Crystal record: Mg14SiGeN12 (I222)

This crystal was derived from Mg7SiN6 (Ibam) by replacing 50% of the Si by Ge in an ordered pattern.

How was it computed?
Structure relaxed by PBE in the program VASP. Also run on that structure: the hybrid PBE0@PBE (GPAW). Relaxed separately: the machine-learned potential PET-OMAD-S.

Computing times, on virtual CPUs of a shared server
Method | k-points | One run
PBE (VASP) | 5×5×5 | not given
GLLB-SC (GPAW) | 5×5×5 | 8.5 min on 8 CPUs
PBE0@PBE (GPAW) | 3×3×3 | 21 min on 8 CPUs
PET-OMAD-S | n/a | under 1 s on 1 CPU
One run is the wall time to compute the 28-atom cell from scratch, at fixed geometry with those k-points, plus any analysis of its bands, orbitals and charges, which differs between methods.

The PBE0@PBE k-mesh misses a band edge, which was reached by a step of 0.13 eV along the PBE bands.

Where are the atoms?
{"space_group": "I222 (No. 23)", "abc_angstrom": [5.506, 10.366, 11.589], "angles": [90, 90, 90], "sites": [["N", "8k", 0.2954, 0.3891, 0.0809], ["N", "8k", 0.8054, 0.1035, 0.0788], ["N", "8k", 0.3652, 0.1551, 0.2507], ["Mg", "8k", 0.2177, 0.4583, 0.25], ["Mg", "8k", 0.0992, 0.2324, 0.369], ["Mg", "8k", 0.098, 0.2274, 0.1319], ["Mg", "2d", 0, 0.5, 0], ["Mg", "2b", 0.5, 0, 0], ["Ge", "2c", 0, 0, 0.5], ["Si", "2a", 0, 0, 0]]}

What does the calculation predict?
Band gap (eV): PBE gives 1.50, PBE0@PBE gives 3.22
Formation energy (eV/atom): PBE gives −0.711, PET-OMAD-S gives −0.803
Volume per atom (Å³): PBE gives 11.81, PET-OMAD-S gives 11.57
Bulk modulus (GPa): PET-OMAD-S gives 119

In PBE the gap is indirect; the valence edge is mainly N p; the conduction edge is mainly N s and Mg s.

What is known of its stability?
At 0 K, PET-OMAD-S finds no imaginary vibration at the zone centre.